Trigonal Cd2BeSe3 from first principles

This crystal was built from Cd2ZnS3 (P3m1; itself made from CdS by substitution) by replacing S by Se, then replacing Zn by Be.

VASP relaxed the cell in PBEsol, with PBE PAW potentials (Be, Se, Cd), a 450 eV cutoff, Gaussian smearing of 0.02 eV. That geometry also served for G0W0@LDA (ABINIT). A copy was also relaxed with the machine-learned potential PET-OMAD-S.

Computing times, on virtual CPUs of a shared server
Method | k-points | One run
PBEsol (VASP) | 7×7×3 | not given
r2SCAN+D3(BJ) (GPAW) | 7×7×3 | 2.2 min on 2 CPUs
r2SCANh (VASP) | 4×4×2 | not given
G0W0@LDA (ABINIT) | 3×3×1 | not given
PET-OMAD-S | n/a | under 1 s on 1 CPU
One run is the wall time to compute the 6-atom cell from scratch, at fixed geometry with those k-points, plus any analysis of its bands, orbitals and charges, which differs between methods.

The G0W0@LDA gap is rough, as its k-mesh is coarse.

The crystal is trigonal (P3m1). Its primitive cell in POSCAR format:
Cd2BeSe3
1.0
4.0613 0 0
-2.0306 3.5172 0
0 0 10.2051
Se Be Cd
3 1 2
Direct
0 0 0.2444
0.6667 0.3333 0.6097
0.3333 0.6667 0.8832
0.3333 0.6667 0.6686
0 0 0.9905
0.6667 0.3333 0.3536

Be has 4 Se at 2.19 to 2.42 Å; Cd has 4 Se at 2.59 to 2.61 Å.

At 0 K, PBEsol finds no imaginary vibration at the zone centre.

Property | Method and value
Band gap (eV) | PBEsol gives 0.91, G0W0@LDA gives 1.60
Formation energy (eV/atom) | PBEsol gives −0.535, PET-OMAD-S gives −0.547
Volume per atom (Å³) | PBEsol gives 24.30, PET-OMAD-S gives 24.22
Bulk modulus (GPa) | PBEsol gives 56, PET-OMAD-S gives 56
Harmonic-mean electron mass (m_e) | PBEsol gives 0.101
Harmonic-mean hole mass (m_e) | PBEsol gives 0.24

In PBEsol the gap is direct; the valence edge is mainly Se p; the conduction edge is mainly Se s and Cd s. The hybrid r2SCANh in the program VASP disagrees on the band gap, giving 2.09 eV.